Crystal record: TbCrSe3 (Pnma)

The starting structure is Materials Project mp-1208345.

VASP relaxed the atoms and the lattice in PBE, with PBE PAW potentials (Cr_pv, Se, Tb_3), a 520 eV cutoff, Gaussian smearing of 0.05 eV and 3×6×2 k-points along the computed cell's own vectors. The spins are collinear and spin–orbit coupling is left out, so no moment has an orbital part. An atom's moment is the part within a sphere round it, so the atoms' moments needn't add up to the cell's. In a test, such moments on V to Ni lay typically 0.2 to 0.4 μB from measured ordered moments. In a test, a search of spin orders like the one below ended with antiparallel spins for three in four known antiferromagnets, and with parallel ones for seven in eight ferromagnets.

Computing times, on virtual CPUs of a shared server
Method | k-points | Work | Runs | Total CPU time
PBE (VASP) | 3×6×2 | 1 cell of 20 atoms, relaxed | 10 | 6.2 h
A total includes any relaxation, mostly from another method's geometry, and further runs for band edges, spin states, other properties or references, whose cells and meshes can differ.

The 4f electrons of Tb are frozen in the core, as in Tb³⁺, so no computed moment includes theirs. By Hund's rules the free ion has 9 μB, from spin and orbit together, and a crystal's field can lower that. The PBE formation energy is against the pure elements, each relaxed by the same method. It includes the fitted corrections of Wang et al. (2021) that the Materials Project uses: −0.472 eV for each Se. In a test on known compounds, such values lay typically 0.05 eV per atom from measured enthalpies, and over 0.18 in one case of ten. It doesn't show whether the crystal is stable against other compounds.

The crystal is orthorhombic, Pnma (No. 62), with a = 8.347 Å, b = 3.887 Å, c = 13.268 Å. These and the sites are of the conventional cell, and the computed one has 20 atoms.

Element | Site | Position | Spin moment in PBE, without the 4f electrons of Tb (μB)
Cr | 4c | 0.1683, 1/4, 0.5458 | 2.94
Se | 4c | 0.4986, 1/4, 0.1081 | −0.09
Se | 4c | 0.1517, 1/4, 0.9874 | −0.04
Se | 4c | 0.1967, 3/4, 0.2159 | −0.03
Tb | 4c | 0.4287, 1/4, 0.3261 | 0.03

Property | Method and value
Net spin moment of the 20-atom cell, without the 4f electrons of Tb | PBE gives 11.99 μB
Formation energy | PBE gives −1.453 eV/atom
Volume | PBE gives 21.52 Å³ per atom

In PBE the state given has parallel spins, and a gap at the computed k-points. Its spins started with sizes of 4 μB on Cr. The crystal was first relaxed from a start with parallel spins, and two other patterns of signs were then tried at that geometry. The first state is the one given. The nearest other had antiparallel spins that cancel, and lay within 1 meV per atom of Cr of it, above or below. So small a difference leaves the true order open. The relaxation kept the symmetry of the atoms and their starting spins. Any distortions of under 0.02 Å were then averaged out.